YRhInAl4 (P4/mmm)

The starting structure is a calculated one from the Open Quantum Materials Database.

Method
Our DFT code relaxed the cell in r2SCAN, with our DFT code's soft PAW datasets, plane waves to 500 eV, Gaussian smearing of 0.1 eV. A copy was also relaxed with PBEsol (our DFT code) and the machine-learned potential SevenNet-l3i5.

Computing times, on virtual CPUs of a shared AMD EPYC server
Method | k-points | One run
r2SCAN (our DFT code) | 9×9×6 | 46 s on 1 CPU
PBEsol (our DFT code) | 9×9×6 | 33 s on 1 CPU
r2SCAN+SOC (our DFT code) | 9×9×6 | 74 s on 1 CPU
MS-B86bl (VASP) | 9×9×6 | not given
HSE06 (our DFT code) | 7×7×5 | 33 s on 4 CPUs
SevenNet-l3i5 | n/a | under 1 s on 1 CPU
One run is the wall time to compute the 7-atom cell from scratch, at fixed geometry with those k-points, plus any analysis of its bands, orbitals and charges, which differs between methods.

The resistivity is only the part that phonons cause in a perfect, ordered crystal, by the Boltzmann equation with harmonic phonons and no thermal expansion. In tests, half of 74 compounds measured 1.1 to 2 times r2SCAN's value, or 1.2 to 2.1 times PBEsol's, in part from their defects. A quarter measured more, carbides often several times as much, and a few about a third less than was computed. The mean over directions is the inverse of the mean conductivity, and is near a polycrystal's value.

Structure
data_YRhInAl4
_symmetry_space_group_name_H-M 'P4/mmm'
_symmetry_Int_Tables_number 123
_cell_length_a 4.346
_cell_length_b 4.346
_cell_length_c 6.977
_cell_angle_alpha 90
_cell_angle_beta 90
_cell_angle_gamma 90
loop_
_atom_site_label
_atom_site_fract_x
_atom_site_fract_y
_atom_site_fract_z
Al1 0 0.5 0.3107
Y1 0 0 0
Rh1 0 0 0.5
In1 0.5 0.5 0

Properties
Property | r2SCAN | PBEsol | SevenNet-l3i5
Formation energy (eV/atom) | −0.660 | −0.614 | −0.600
Volume per atom (Å³) | 18.82 | 18.53 | 19.13
Resistivity from phonons at 300 K (mean over directions), in μΩ cm | 12.3 | 11.9 | n/a
Bulk modulus (GPa) | n/a | 98 | 94

It has no band gap in r2SCAN, and the states at the Fermi level are mainly Al p and Y d. It has none in HSE06 either.

Stability
At 0 K, r2SCAN finds no imaginary vibration in a supercell of 126 atoms.